Relaxed structures: In3AlP4

The Al and In atoms of In3AlP4 were arranged in different patterns on the sites that they share. All patterns used one cell of 16 atoms with 8 of these sites, and the atoms and the lattice relaxed.

In3AlP4 (I-42m), relaxed in PBEsol (GPAW):
{"group": "I-42m", "cell": {"a": 5.767, "c": 23.039}, "sites": [["Al", "4e", 0, 0, 0.3761], ["In", "4c", 0, 0.5, 0], ["In", "4d", 0, 0.5, 0.25], ["In", "4e", 0, 0, 0.1264], ["P", "8i", 0.2355, 0.2355, 0.3151], ["P", "8i", 0.2408, 0.2408, 0.5652]]}

In3AlP4 (I212121), relaxed in PBEsol (GPAW):
{"group": "I2_12_12_1", "cell": {"a": 5.766, "b": 5.769, "c": 23.044}, "sites": [["Al", "4c", 0, 0.25, 0.4398], ["In", "4c", 0, 0.25, 0.1869], ["In", "4c", 0, 0.25, 0.6834], ["In", "4c", 0, 0.25, 0.9398], ["P", "4a", 0.243, 0, 0.75], ["P", "4b", 0.25, 0.0236, 0.5], ["P", "8d", 0.2345, 0.4916, 0.38]]}
